Relaxed structures: Si2CGe

One point defect at a time was put into Si2CGe: Ge vacancy; F interstitial. The perfect cell has 36 atoms. Its lattice was held, and the atoms relaxed.

A neutral Ge vacancy in Si2CGe (P3m1), 36-atom cell, relaxed in PBEsol (GPAW):
{"group": "R3m", "cell": {"a": 10.266, "c": 17.886}, "sites": [["C", "9b", 0.2191, 0.1096, 0.3464], ["C", "9b", 0.2204, 0.4409, 0.6784], ["C", "9b", 0.2214, 0.4429, 0.3461], ["Ge", "3a", 0, 0, 0.5123], ["Ge", "3a", 0, 0, 0.8423], ["Ge", "18c", 0.0192, 0.3428, 0.8431], ["Si", "3a", 0, 0, 0.0565], ["Si", "3a", 0, 0, 0.3803], ["Si", "3a", 0, 0, 0.7081], ["Si", "9b", 0.162, 0.081, 0.24], ["Si", "9b", 0.2191, 0.4383, 0.2389], ["Si", "9b", 0.2204, 0.4409, 0.5723], ["Si", "18c", 0.0007, 0.3348, 0.7083]]}

A neutral F interstitial in Si2CGe (P3m1), 36-atom cell, relaxed in PBEsol (GPAW):
{"group": "R3m", "cell": {"a": 10.266, "c": 17.886}, "sites": [["C", "9b", 0.1039, 0.552, 0.7918], ["C", "9b", 0.1108, 0.2216, 0.4578], ["C", "9b", 0.1109, 0.2217, 0.7912], ["F", "3a", 0, 0, 0.2043], ["Ge", "9b", 0.2174, 0.4347, 0.9558], ["Ge", "9b", 0.222, 0.444, 0.2871], ["Ge", "9b", 0.2222, 0.4443, 0.6203], ["Si", "9b", 0.1089, 0.2178, 0.0199], ["Si", "9b", 0.1098, 0.2196, 0.3505], ["Si", "9b", 0.1109, 0.2217, 0.6846], ["Si", "9b", 0.2173, 0.1087, 0.157], ["Si", "9b", 0.2201, 0.1101, 0.4864], ["Si", "9b", 0.2205, 0.1102, 0.8196]]}
